Relaxed structures: SiO2

One point defect at a time was put into SiO2: O vacancy (site 1 of 2); O vacancy (site 2 of 2); O interstitial. The perfect cell has 36 atoms. Its lattice was held, and the atoms relaxed.

A neutral O interstitial in SiO2 (P6322), 36-atom cell, spin-polarized, relaxed in PBEsol (Quantum ESPRESSO) (doubtful: the cell's symmetry or starting geometry may have kept it from a lower structure):
{"group": "P321", "cell": {"a": 8.772, "c": 8.602}, "sites": [["O", "1a", 0, 0, 0], ["O", "3e", 0, 0.368, 0], ["O", "3f", 0, 0.6975, 0.5], ["O", "6g", 0.0532, 0.5251, 0.2729], ["O", "6g", 0.1406, 0.2814, 0.2351], ["O", "6g", 0.1926, 0.8046, 0.7578], ["Si", "6g", 0.0004, 0.6732, 0.3135], ["Si", "6g", 0.0005, 0.3413, 0.8139]]}
